Relaxed structures: Sb4STe5

The amount of Bi in Sb4STe5 was varied, by putting it in place of one Te atom (site 5 of 5) in cells of 40, 20 and 10 atoms. In each cell the atoms and the lattice relaxed.

Sb4STe5 (Pm), relaxed in r2SCAN+D3(BJ) (our DFT code):
{"group": "Pm", "cell": {"a": 7.313, "b": 4.224, "c": 10.483, "beta": 102.91}, "sites": [["S", "1a", 0.2344, 0, 0.6738], ["Sb", "1a", 0.3893, 0, 0.1882], ["Sb", "1a", 0.5797, 0, 0.7905], ["Sb", "1b", 0.1155, 0.5, 0.8075], ["Sb", "1b", 0.9007, 0.5, 0.1973], ["Te", "1a", 0.0003, 0, 0.9898], ["Te", "1a", 0.7884, 0, 0.3605], ["Te", "1b", 0.2808, 0.5, 0.3621], ["Te", "1b", 0.4999, 0.5, 0.9979], ["Te", "1b", 0.711, 0.5, 0.6324]]}

Sb4STe5 (Pm), relaxed in rVV10 (our DFT code):
{"group": "Pm", "cell": {"a": 7.506, "b": 4.332, "c": 10.405, "beta": 103.41}, "sites": [["S", "1a", 0.2321, 0, 0.6625], ["Sb", "1a", 0.3899, 0, 0.195], ["Sb", "1a", 0.5745, 0, 0.7858], ["Sb", "1b", 0.1132, 0.5, 0.8007], ["Sb", "1b", 0.9022, 0.5, 0.203], ["Te", "1a", 0.002, 0, 0.9872], ["Te", "1a", 0.7935, 0, 0.3697], ["Te", "1b", 0.2832, 0.5, 0.3722], ["Te", "1b", 0.5, 0.5, 0.9988], ["Te", "1b", 0.7094, 0.5, 0.6251]]}

Sb4STe5 (Pm), relaxed in HSE06+D3(BJ) (our DFT code):
{"group": "Pm", "cell": {"a": 7.172, "b": 4.151, "c": 10.092, "beta": 103.3}, "sites": [["S", "1a", 0.228, 0, 0.6619], ["Sb", "1a", 0.395, 0, 0.1997], ["Sb", "1a", 0.5802, 0, 0.7914], ["Sb", "1b", 0.1096, 0.5, 0.7973], ["Sb", "1b", 0.9004, 0.5, 0.1954], ["Te", "1a", 0.7965, 0, 0.3693], ["Te", "1a", 0.9992, 0, 0.9871], ["Te", "1b", 0.284, 0.5, 0.375], ["Te", "1b", 0.4994, 0.5, 0.9992], ["Te", "1b", 0.7077, 0.5, 0.6236]]}

Bi substituting for Te (site 5 of 5) in Sb4STe5 (Pm), 5% Bi, relaxed in r2SCAN+D3(BJ) (our DFT code):
40
Lattice="-5.0158 0 -10.259 7.3803 8.4382 0.0722 7.3803 -8.4382 0.0722" pbc="T T T"
Bi 6.164 2.11 -10.135
Sb -2.599 -0.021 -8.287
Sb 4.744 0.049 -8.332
Sb 1.174 2.11 -8.268
Sb 4.744 4.17 -8.332
Sb 4.782 -4.198 -8.215
Sb 1.181 -2.089 -8.138
Sb 8.561 -2.13 -8.065
Sb 8.542 2.11 -7.857
Te -0.103 -0.012 -6.559
Te 7.277 -4.207 -6.487
Te 3.462 2.11 -6.523
Te 3.626 -6.329 -6.414
Te 3.494 -2.171 -6.449
Te 7.237 0.008 -6.388
Te 7.237 4.211 -6.388
Te 3.494 6.391 -6.449
Te 5.972 2.11 -3.776
Te 6.184 -6.329 -3.715
Te 6.125 -2.091 -3.742
Te 6.125 6.31 -3.742
S 2.579 -4.356 -3.346
S 2.525 -0.095 -3.302
S 9.959 0.137 -3.274
S 2.525 4.315 -3.302
Sb 4.794 -4.239 -2.166
Sb 4.8 0.002 -2.15
Sb 4.8 4.217 -2.15
Sb 12.174 0.02 -2.094
Sb 1.358 -1.993 -1.893
Sb 1.336 2.11 -1.882
Sb 8.94 2.11 -1.89
Sb 8.738 -2.226 -1.821
Te 7.415 -4.248 -0.076
Te 0.035 0.028 -0.148
Te 3.667 -2.136 0.01
Te 7.39 -0.028 0.042
Te 3.666 2.11 -0.001
Te 7.39 4.247 0.042
Te 11.048 -2.083 0.082

Bi substituting for Te (site 5 of 5) in Sb4STe5 (Pm), 5% Bi, relaxed in rVV10 (our DFT code):
40
Lattice="-5.0994 0 -10.1579 7.5592 8.6425 0.0442 7.5592 -8.6425 0.0442" pbc="T T T"
Bi 6.325 2.161 -10.07
Sb -2.635 -0.015 -8.161
Sb 4.895 0.035 -8.195
Sb 4.895 4.286 -8.195
Sb 4.924 -4.306 -8.117
Sb 1.229 2.161 -8.113
Sb 8.806 -2.175 -8.002
Sb 1.247 -2.146 -8.046
Sb 8.787 2.161 -7.846
Te 7.525 -4.313 -6.372
Te -0.034 -0.008 -6.416
Te 3.603 2.161 -6.368
Te 3.732 -6.482 -6.302
Te 3.629 -2.215 -6.323
Te 7.49 0.003 -6.299
Te 7.49 4.318 -6.299
Te 3.629 6.537 -6.323
Te 6.322 -6.482 -3.768
Te 6.295 -2.132 -3.784
Te 6.187 2.161 -3.793
Te 6.295 6.453 -3.784
S 2.622 -4.433 -3.423
S 2.587 -0.053 -3.395
S 10.181 0.112 -3.379
S 2.587 4.374 -3.395
Sb 4.869 -4.347 -2.183
Sb 4.885 0.006 -2.18
Sb 4.885 4.315 -2.18
Sb 12.428 0.026 -2.139
Sb 1.361 -2.08 -1.955
Sb 1.383 2.161 -1.98
Sb 9.104 2.161 -1.964
Sb 8.921 -2.241 -1.91
Te 0.051 0.017 -0.165
Te 7.61 -4.338 -0.121
Te 3.757 -2.192 0.01
Te 7.593 -0.026 -0.038
Te 3.756 2.161 -0.007
Te 7.593 4.347 -0.038
Te 11.316 -2.129 0.054

Bi substituting for Te (site 5 of 5) in Sb4STe5 (Pm), 5% Bi, relaxed in HSE06+D3(BJ) (our DFT code):
40
Lattice="-4.862 0 -9.7662 7.2147 8.2809 0.039 7.2147 -8.2809 0.039" pbc="T T T"
Bi 6.016 2.07 -9.697
Sb 1.192 -2.07 -7.785
Sb -2.493 -0.009 -7.789
Sb 4.703 0.026 -7.815
Sb 1.182 2.07 -7.845
Sb 4.703 4.115 -7.815
Sb 4.721 -4.132 -7.75
Sb 8.406 -2.071 -7.746
Sb 8.413 2.07 -7.683
Te 7.205 -4.137 -6.096
Te -0.01 -0.004 -6.135
Te 7.175 0.015 -6.062
Te 3.445 2.07 -6.062
Te 7.175 4.126 -6.062
Te 3.539 -6.211 -6.005
Te 3.473 -2.113 -6.022
Te 3.473 6.253 -6.022
Te 6.013 -6.211 -3.653
Te 6.025 -2.04 -3.685
Te 5.926 2.07 -3.682
Te 6.025 6.18 -3.685
S 2.48 -4.182 -3.31
S 2.453 -0.053 -3.319
S 9.694 0.041 -3.271
S 2.453 4.194 -3.319
Sb 4.681 0.005 -2.057
Sb 4.681 4.135 -2.057
Sb 4.668 -4.147 -2.032
Sb 1.301 -2.033 -1.963
Sb 11.883 0.006 -1.993
Sb 8.516 -2.107 -1.924
Sb 1.282 2.07 -1.942
Sb 8.611 2.07 -1.878
Te 7.247 -4.151 -0.111
Te 0.032 0.01 -0.15
Te 7.225 -0.01 -0.075
Te 7.225 4.15 -0.075
Te 3.593 -2.084 0.018
Te 3.584 2.07 -0.007
Te 10.808 -2.056 0.057

Bi substituting for Te (site 5 of 5) in Sb4STe5 (Pm), 10% Bi, relaxed in r2SCAN+D3(BJ) (our DFT code) (doubtful):
20
Lattice="-7.3155 4.2236 -0.0638 7.3155 4.2236 0.0638 2.3515 4.2236 -10.19" pbc="T T T"
Sb -2.545 8.397 -8.368
Sb 4.77 8.498 -8.304
Sb 1.199 10.559 -8.213
Sb 1.173 6.335 -7.93
Te -3.781 6.335 -6.559
Te -0.125 4.198 -6.48
Te -0.125 8.472 -6.48
Te 3.545 6.335 -6.378
Te -1.272 6.335 -3.891
Te 5.984 6.335 -3.799
S 2.5 4.09 -3.369
S 2.5 8.581 -3.369
Sb -2.569 4.261 -2.263
Sb 4.746 4.186 -2.2
Sb 1.456 2.112 -2.086
Sb 1.286 6.335 -1.649
Te -0.016 4.228 -0.059
Te -3.68 6.335 -0.085
Te -0.016 8.442 -0.059
Bi -3.533 2.112 -0.043

Bi substituting for Te (site 5 of 5) in Sb4STe5 (Pm), 10% Bi, relaxed in rVV10 (our DFT code):
20
Lattice="-7.4887 4.3369 -0.0057 7.4887 4.3369 0.0057 2.4869 4.3369 -10.0581" pbc="T T T"
Sb -2.526 8.629 -8.087
Sb 4.963 8.718 -8.082
Sb 1.285 10.842 -8.088
Sb 1.252 6.505 -7.888
Te 0.027 4.322 -6.292
Te -3.775 6.505 -6.295
Te 0.027 8.689 -6.292
Te 3.707 6.505 -6.218
Te -1.263 6.505 -3.858
Te 6.17 6.505 -3.835
S 2.544 4.22 -3.463
S 2.544 8.79 -3.463
Sb 1.421 2.168 -2.18
Sb 4.821 4.31 -2.157
Sb -2.668 4.364 -2.163
Sb 1.279 6.505 -1.834
Te 0.015 4.353 -0.115
Te 0.015 8.658 -0.115
Bi -3.667 2.168 -0.015
Te 3.724 2.168 -0.025

Bi substituting for Te (site 5 of 5) in Sb4STe5 (Pm), 10% Bi, relaxed in HSE06+D3(BJ) (our DFT code):
20
Lattice="-7.1755 4.1327 -0.0094 7.1755 4.1327 0.0094 2.3783 4.1327 -9.7435" pbc="T T T"
Sb 1.227 10.332 -7.87
Sb -2.426 8.228 -7.82
Sb 4.75 8.302 -7.811
Sb 1.222 6.199 -7.694
Te 0.019 4.115 -6.098
Te -3.654 6.199 -6.074
Te 0.019 8.283 -6.098
Te 3.533 6.199 -5.991
Te -1.21 6.199 -3.775
Te 5.927 6.199 -3.718
S 2.425 4.056 -3.349
S 2.425 8.342 -3.349
Sb 1.339 2.066 -2.083
Sb 4.654 4.107 -2.06
Sb -2.521 4.158 -2.069
Sb 1.264 6.199 -1.821
Te -0.002 4.128 -0.12
Te -0.002 8.27 -0.12
Bi -3.521 2.066 -0.009
Te 3.558 2.066 -0.019

Bi substituting for Te (site 5 of 5) in Sb4STe5 (Pm), 20% Bi, relaxed in r2SCAN+D3(BJ) (our DFT code):
10
Lattice="0 -4.2018 0 -7.4883 0 0.0375 2.5416 0 -9.7371" pbc="T T T"
Sb 1.167 -2.101 -7.916
Sb -2.546 0 -7.639
Te 0.152 0 -6.091
Te -3.691 -2.101 -5.943
Te -1.147 -2.101 -3.787
S -4.86 0 -3.298
Sb -6.237 -2.101 -2.034
Sb -2.735 0 -1.944
Te -7.37 0 -0.104
Bi -3.753 -2.101 0.012

Bi substituting for Te (site 5 of 5) in Sb4STe5 (Pm), 20% Bi, relaxed in rVV10 (our DFT code):
10
Lattice="0 -4.3431 0 -7.6891 0 0.0026 2.5645 0 -9.731" pbc="T T T"
Sb 1.153 -2.172 -7.887
Sb -2.685 0 -7.622
Te 0.112 0 -6.052
Te -3.842 -2.172 -5.915
Te -1.169 -2.172 -3.803
S -4.983 0 -3.4
Sb -6.4 -2.172 -2.092
Sb -2.841 0 -1.993
Te -7.544 0 -0.142
Bi -3.833 -2.172 -0.003

Bi substituting for Te (site 5 of 5) in Sb4STe5 (Pm), 20% Bi, relaxed in HSE06+D3(BJ) (VASP):
10
Lattice="0 -4.1244 0 -7.1611 0 0.0391 2.433 0 -9.655" pbc="T T T"
Sb 1.213 -2.062 -7.831
Sb -2.378 0 -7.569
Te 0.159 0 -6.027
Te -3.568 -2.062 -5.846
Te -1.198 -2.062 -3.78
S -4.708 0 -3.306
Sb -5.921 -2.062 -2.047
Sb -2.54 0 -1.902
Te -7.089 0 -0.12
Bi -3.624 -2.062 0.021
